Relaxed structures: GaAlAs2

In GaAlAs2, every As atom was replaced by N or P. Each began in the structure of GaAlAs2, and the atoms and the lattice relaxed within its symmetry.

GaAlAs2 (R3m), relaxed in PBE+D3(BJ) (SIESTA):
{"group": "R3m", "cell": {"a": 4.039, "c": 19.773}, "sites": [["Al", "3a", 0, 0, 0.4997], ["As", "3a", 0, 0, 0.1256], ["As", "3a", 0, 0, 0.6245], ["Ga", "3a", 0, 0, 0.0002]]}

GaAlN2 (R3m), relaxed in PBE+D3(BJ) (SIESTA):
{"group": "R3m", "cell": {"a": 3.15, "c": 15.436}, "sites": [["Al", "3a", 0, 0, 0.5003], ["Ga", "3a", 0, 0, 0.9998], ["N", "3a", 0, 0, 0.3779], ["N", "3a", 0, 0, 0.872]]}

GaAlP2 (R3m), relaxed in PBE+D3(BJ) (SIESTA):
{"group": "R3m", "cell": {"a": 3.873, "c": 18.969}, "sites": [["Al", "3a", 0, 0, 0.4998], ["Ga", "3a", 0, 0, 0.0001], ["P", "3a", 0, 0, 0.1255], ["P", "3a", 0, 0, 0.6246]]}

GaAlP2 (R3m), held on the lattice of GaAlAs2, relaxed in PBE+D3(BJ) (SIESTA):
{"group": "R3m", "cell": {"a": 4.039, "c": 19.773}, "sites": [["Al", "3a", 0, 0, 0.5002], ["Ga", "3a", 0, 0, 0.9999], ["P", "3a", 0, 0, 0.3756], ["P", "3a", 0, 0, 0.8743]]}
